Relaxed structures: BeCN2

Hydrostatic pressure was applied to BeCN2. The atoms and the lattice relaxed at each pressure.

BeCN2 (I-4m2), relaxed in HSE06 (VASP):
{"group": "I-4m2", "cell": {"a": 2.976, "c": 8.545}, "sites": [["Be", "2a", 0, 0, 0], ["C", "2c", 0, 0.5, 0.25], ["N", "4f", 0, 0.5, 0.1073]]}

BeCN2 (I-4m2), relaxed in TPSS (VASP):
{"group": "I-4m2", "cell": {"a": 2.989, "c": 8.605}, "sites": [["Be", "2a", 0, 0, 0], ["C", "2c", 0, 0.5, 0.25], ["N", "4f", 0, 0.5, 0.1073]]}

BeCN2 (I-4m2), at 2.5 GPa, relaxed in HSE06 (VASP):
{"group": "I-4m2", "cell": {"a": 2.947, "c": 8.532}, "sites": [["Be", "2a", 0, 0, 0], ["C", "2c", 0, 0.5, 0.25], ["N", "4f", 0, 0.5, 0.1073]]}

BeCN2 (I-4m2), at 2.5 GPa, relaxed in PBEsol (Quantum ESPRESSO):
{"group": "I-4m2", "cell": {"a": 2.928, "c": 8.58}, "sites": [["Be", "2a", 0, 0, 0], ["C", "2c", 0, 0.5, 0.25], ["N", "4f", 0, 0.5, 0.1071]]}

BeCN2 (I-4m2), at 2.5 GPa, relaxed in r2SCAN (VASP):
{"group": "I-4m2", "cell": {"a": 2.943, "c": 8.573}, "sites": [["Be", "2a", 0, 0, 0], ["C", "2c", 0, 0.5, 0.25], ["N", "4f", 0, 0.5, 0.1076]]}

BeCN2 (I-4m2), at 2.5 GPa, relaxed in TPSS (VASP):
{"group": "I-4m2", "cell": {"a": 2.957, "c": 8.593}, "sites": [["Be", "2a", 0, 0, 0], ["C", "2c", 0, 0.5, 0.25], ["N", "4f", 0, 0.5, 0.1073]]}

BeCN2 (I-4m2), at 5 GPa, relaxed in HSE06 (VASP):
{"group": "I-4m2", "cell": {"a": 2.919, "c": 8.521}, "sites": [["Be", "2a", 0, 0, 0], ["C", "2c", 0, 0.5, 0.25], ["N", "4f", 0, 0.5, 0.1074]]}

BeCN2 (I-4m2), at 5 GPa, relaxed in PBEsol (Quantum ESPRESSO):
{"group": "I-4m2", "cell": {"a": 2.9, "c": 8.57}, "sites": [["Be", "2a", 0, 0, 0], ["C", "2c", 0, 0.5, 0.25], ["N", "4f", 0, 0.5, 0.1072]]}

BeCN2 (I-4m2), at 5 GPa, relaxed in r2SCAN (VASP):
{"group": "I-4m2", "cell": {"a": 2.915, "c": 8.561}, "sites": [["Be", "2a", 0, 0, 0], ["C", "2c", 0, 0.5, 0.25], ["N", "4f", 0, 0.5, 0.1076]]}

BeCN2 (I-4m2), at 5 GPa, relaxed in TPSS (VASP):
{"group": "I-4m2", "cell": {"a": 2.927, "c": 8.582}, "sites": [["Be", "2a", 0, 0, 0], ["C", "2c", 0, 0.5, 0.25], ["N", "4f", 0, 0.5, 0.1074]]}

BeCN2 (I-4m2), at 10 GPa, relaxed in HSE06 (VASP):
{"group": "I-4m2", "cell": {"a": 2.87, "c": 8.502}, "sites": [["Be", "2a", 0, 0, 0], ["C", "2c", 0, 0.5, 0.25], ["N", "4f", 0, 0.5, 0.1074]]}

BeCN2 (I-4m2), at 10 GPa, relaxed in PBEsol (Quantum ESPRESSO):
{"group": "I-4m2", "cell": {"a": 2.851, "c": 8.551}, "sites": [["Be", "2a", 0, 0, 0], ["C", "2c", 0, 0.5, 0.25], ["N", "4f", 0, 0.5, 0.1073]]}

BeCN2 (I-4m2), at 10 GPa, relaxed in r2SCAN (VASP):
{"group": "I-4m2", "cell": {"a": 2.866, "c": 8.539}, "sites": [["Be", "2a", 0, 0, 0], ["C", "2c", 0, 0.5, 0.25], ["N", "4f", 0, 0.5, 0.1076]]}

BeCN2 (I-4m2), at 10 GPa, relaxed in TPSS (VASP):
{"group": "I-4m2", "cell": {"a": 2.876, "c": 8.562}, "sites": [["Be", "2a", 0, 0, 0], ["C", "2c", 0, 0.5, 0.25], ["N", "4f", 0, 0.5, 0.1075]]}
